Hf6Co15Ni8 (Fm-3m)

The starting structure is that of Hf6Co23 (Fm-3m), with the Co on one of its sites replaced by Ni.

Method
VASP relaxed the atoms and the lattice in PBE, with PBE PAW potentials (Co, Ni_pv, Hf_pv), a 520 eV cutoff, Gaussian smearing of 0.1 eV and 4×4×4 k-points along the computed cell's own vectors. The spins are collinear and spin–orbit coupling is left out, so no moment has an orbital part. An atom's moment is the part within a sphere round it, so the atoms' moments needn't add up to the cell's. In a test, such moments on V to Ni lay typically 0.2 to 0.4 μB from measured ordered moments.

Computing times, on virtual CPUs of a shared Intel Xeon server
Method | k-points | Work | Runs | Total CPU time
PBE (VASP) | 4×4×4 | 1 cell of 29 atoms, relaxed | 2 | 1.9 h
A total includes any relaxation, mostly from another method's geometry, and further runs for band edges, spin states, other properties or references, whose cells and meshes can differ.

The PBE formation energy is against the pure elements, each relaxed by the same method, and has no fitted corrections. In a test on known compounds, such values lay typically 0.05 eV per atom from measured enthalpies, and over 0.18 in one case of ten. It doesn't show whether the crystal is stable against other compounds.

Structure
The crystal is cubic (Fm-3m). Its 29-atom cell in POSCAR format:
Hf6Co15Ni8
1.0
0 5.7043 5.7043
5.7043 0 5.7043
5.7043 5.7043 0
Co Ni Hf
15 8 6
Direct
0.5 0.5 0.5
0.5 0.5 0
0 0.5 0
0.5 0 0
0 0 0.5
0.5 0 0.5
0 0.5 0.5
0.1732 0.1732 0.4804
0.1732 0.4804 0.1732
0.4804 0.1732 0.1732
0.1732 0.1732 0.1732
0.8268 0.8268 0.5196
0.8268 0.5196 0.8268
0.5196 0.8268 0.8268
0.8268 0.8268 0.8268
0.3807 0.3807 0.8579
0.3807 0.8579 0.3807
0.8579 0.3807 0.3807
0.3807 0.3807 0.3807
0.6193 0.6193 0.1421
0.6193 0.1421 0.6193
0.1421 0.6193 0.6193
0.6193 0.6193 0.6193
0.2097 0.2097 0.7903
0.7903 0.2097 0.7903
0.2097 0.7903 0.7903
0.7903 0.7903 0.2097
0.2097 0.7903 0.2097
0.7903 0.2097 0.2097

Spin moments in μB, in the same order of atoms:
PBE: 1.86 1.33 1.33 1.33 1.33 1.33 1.33 1.09 1.09 1.09 1.09 1.09 1.09 1.09 1.09 0.26 0.26 0.26 0.26 0.26 0.26 0.26 0.26 −0.21 −0.21 −0.21 −0.21 −0.21 −0.21

Results
Property | Method and value
Net spin moment of the 29-atom cell | PBE gives 18.55 μB
Formation energy | PBE gives −0.291 eV/atom
Volume | PBE gives 12.80 Å³ per atom

In PBE the state given has parallel spins, and no gap or one of under 0.1 eV. Its spins started with sizes of 2.5 μB on Co and 1.5 μB on Ni. The crystal was relaxed from a start with parallel spins. No other order was tried, so the true one is left open. The relaxation kept the symmetry of the atoms and their starting spins. Any distortions of under 0.02 Å were then averaged out.